Relaxed structures: HfPt

In HfPt, every Hf atom was replaced by Ti, Mn, Zn or Zr. Each began in the structure of HfPt, and the atoms and the lattice relaxed within its symmetry.

MnPt (Pm-3m), spin-polarized, not the ground state, unstable to distortion according to a learned potential, relaxed in r2SCAN+rVV10 (our DFT code):
{"group": "Pm-3m", "cell": {"a": 3.102}, "sites": [["Mn", "1b", 0.5, 0.5, 0.5], ["Pt", "1a", 0, 0, 0]]}

ZnPt (Pm-3m), unstable to distortion according to a learned potential, relaxed in r2SCAN+rVV10 (our DFT code):
{"group": "Pm-3m", "cell": {"a": 3.034}, "sites": [["Pt", "1a", 0, 0, 0], ["Zn", "1b", 0.5, 0.5, 0.5]]}

ZrPt (Pm-3m), unstable to distortion according to a learned potential, relaxed in LDA (GPAW):
{"group": "Pm-3m", "cell": {"a": 3.287}, "sites": [["Pt", "1a", 0, 0, 0], ["Zr", "1b", 0.5, 0.5, 0.5]]}

TiPt (Pm-3m), held on the lattice of HfPt, relaxed in PBEsol (our DFT code):
{"group": "Pm-3m", "cell": {"a": 3.295}, "sites": [["Pt", "1a", 0, 0, 0], ["Ti", "1b", 0.5, 0.5, 0.5]]}

TiPt (Pm-3m), held on the lattice of HfPt, relaxed in LDA (GPAW):
{"group": "Pm-3m", "cell": {"a": 3.266}, "sites": [["Pt", "1a", 0, 0, 0], ["Ti", "1b", 0.5, 0.5, 0.5]]}

TiPt (Pm-3m), held on the lattice of HfPt, relaxed in r2SCAN+rVV10 (our DFT code):
{"group": "Pm-3m", "cell": {"a": 3.305}, "sites": [["Pt", "1a", 0, 0, 0], ["Ti", "1b", 0.5, 0.5, 0.5]]}
